RhCo2Ir9 (P4/mmm)

RhCo2Ir9 was derived from RhCo2Ni9 (P4/mmm) by replacing Ni by Ir.

PBEsol: plane-wave DFT (VASP), gave the structure
MACE-MPA-0: machine-learned potential, relaxed for itself
r2SCAN: meta-GGA DFT (VASP), relaxed for itself

Computing times, on virtual CPUs of a shared Intel Xeon server
Method | k-points | One run
PBEsol (VASP) | 9×9×3 | 95 s on 4 CPUs
v2-sregTM (VASP) | 9×9×3 | 8.1 min on 2 CPUs
r2SCAN (VASP) | 9×9×3 | 2.9 min on 8 CPUs
MACE-MPA-0 | n/a | under 1 s on 1 CPU
One run is the wall time to compute the 12-atom cell from scratch, at fixed geometry with those k-points, plus any analysis of its bands, orbitals and charges, which differs between methods.

The properties listed below are for a state with no moment on Co. The density of states is a broadened average over interpolated bands, and can be 20% or more from the value at the Fermi level itself.

Method | Formation energy (eV/atom) | Volume per atom (Å³) | Bulk modulus (GPa) | Density of states within 0.4 eV of E_F (states/eV per atom)
PBEsol | 0.027 | 13.42 | n/a | 1.27
MACE-MPA-0 | 0.024 | 13.93 | 360 | n/a
r2SCAN | 0.075 | 13.63 | n/a | 1.25

It has no band gap in PBEsol, and the states at the Fermi level are mainly Ir d and Co d.

At 0 K, MACE-MPA-0 finds no imaginary vibration in a supercell of 48 atoms. In PBEsol it is unstable against its elements.

data_RhCo2Ir9
_symmetry_space_group_name_H-M 'P4/mmm'
_symmetry_Int_Tables_number 123
_cell_length_a 3.774
_cell_length_b 3.774
_cell_length_c 11.311
_cell_angle_alpha 90
_cell_angle_beta 90
_cell_angle_gamma 90
loop_
_atom_site_label
_atom_site_fract_x
_atom_site_fract_y
_atom_site_fract_z
Co1 0 0 0.3365
Ir1 0.5 0.5 0
Ir2 0 0.5 0.5
Ir3 0.5 0.5 0.3346
Ir4 0 0.5 0.1702
Rh1 0 0 0